Relaxed structures: MnNiTi2O6

In MnNiTi2O6, one Ni atom in 4 was replaced by Cr or Cu. All runs used one cell of 40 atoms, in which the atoms and the lattice relaxed.

Cr substituting for Ni in MnNiTi2O6 (R3), 1 in 4, spin-polarized, relaxed in PBE (VASP):
{"group": "R3", "cell": {"a": 10.198, "c": 14.095}, "sites": [["Cr", "3a", 0, 0, 0.6527], ["Mn", "3a", 0, 0, 0.355], ["Mn", "9b", 0.1672, 0.831, 0.6882], ["Ni", "9b", 0.1667, 0.8328, 0.9829], ["O", "9b", 0.0046, 0.3482, 0.2436], ["O", "9b", 0.0071, 0.8333, 0.5798], ["O", "9b", 0.009, 0.8495, 0.2458], ["O", "9b", 0.0194, 0.1755, 0.0875], ["O", "9b", 0.0199, 0.6751, 0.0882], ["O", "9b", 0.1548, 0.4811, 0.086], ["O", "9b", 0.155, 0.0127, 0.7481], ["O", "9b", 0.1737, 0.6831, 0.5779], ["Ti", "3a", 0, 0, 0.1474], ["Ti", "3a", 0, 0, 0.8579], ["Ti", "9b", 0.0006, 0.4999, 0.1454], ["Ti", "9b", 0.0018, 0.4988, 0.8548]]}

Cu substituting for Ni in MnNiTi2O6 (R3), 1 in 4, spin-polarized, relaxed in PBE (VASP):
{"group": "R3", "cell": {"a": 10.193, "c": 14.083}, "sites": [["Cu", "3a", 0, 0, 0.6378], ["Mn", "3a", 0, 0, 0.3542], ["Mn", "9b", 0.0027, 0.5004, 0.3524], ["Ni", "9b", 0.0005, 0.5005, 0.6508], ["O", "9b", 0.0058, 0.8491, 0.2457], ["O", "9b", 0.0083, 0.3513, 0.2487], ["O", "9b", 0.0085, 0.8205, 0.5765], ["O", "9b", 0.0146, 0.6752, 0.084], ["O", "9b", 0.0186, 0.1756, 0.0867], ["O", "9b", 0.1568, 0.4809, 0.087], ["O", "9b", 0.1594, 0.0069, 0.7566], ["O", "9b", 0.1739, 0.6828, 0.5796], ["Ti", "3a", 0, 0, 0.1447], ["Ti", "3a", 0, 0, 0.8548], ["Ti", "9b", 0.0018, 0.5001, 0.8562], ["Ti", "9b", 0.1658, 0.8314, 0.4778]]}
